Relaxed structures: InAlP2

Films of InAlP2 with (11-20) faces were cut to different thicknesses. Each has the bulk's composition, and bare surfaces. Indices refer to the conventional cell of the ordered crystal (R3m). On the cubic axes of the simpler crystal in which Al and In aren't told apart, (11-20) is of the type {110}. The in-plane lattice was held at the bulk's, and all atoms relaxed.

The (11-20) surface of InAlP2 (R3m), 4.0 Å film, relaxed in PBEsol (VASP):
8
Lattice="6.9505 0.0009 0 -2.3136 6.5477 0 0 0 15.0045" pbc="T T F"
P 0.889 4.161 6.185
P 5.699 1.007 6.393
Al -0.954 3.173 7.218
In 1.325 6.392 7.234
In 2.482 3.119 7.77
Al -2.111 6.447 7.786
P 4.542 4.281 8.611
P 2.045 0.887 8.819

The (11-20) surface of InAlP2 (R3m), 6.0 Å film, relaxed in PBEsol (VASP):
12
Lattice="6.9505 0.0009 0 -2.3136 6.5477 0 0 0 17.0089" pbc="T T F"
P 1.074 4.006 6.199
P 5.891 0.887 6.387
In 1.316 6.424 6.78
Al -0.964 3.156 6.939
Al 6.752 0.163 8.504
P 2.067 0.875 8.504
In 2.12 3.404 8.504
P 4.566 4.267 8.504
Al -0.964 3.156 10.07
In 1.316 6.424 10.228
P 5.891 0.887 10.621
P 1.074 4.006 10.81

The (11-20) surface of InAlP2 (R3m), 8.0 Å film, relaxed in PBEsol (VASP):
16
Lattice="6.9505 0.0009 0 -2.3136 6.5477 0 0 0 19.0134" pbc="T T F"
P 1.06 4.013 6.128
P 5.887 0.885 6.429
In 1.348 6.369 6.915
Al -0.899 3.136 7.044
In 2.225 3.342 8.298
Al 6.825 0.102 8.446
P 4.614 4.231 8.548
P 2.12 0.842 8.593
P 0.963 4.116 10.42
P 5.771 0.957 10.465
Al 5.668 3.376 10.567
In 3.381 0.068 10.716
Al -2.056 6.41 11.97
In 2.505 3.095 12.098
P 4.73 4.159 12.584
P 2.217 0.739 12.886
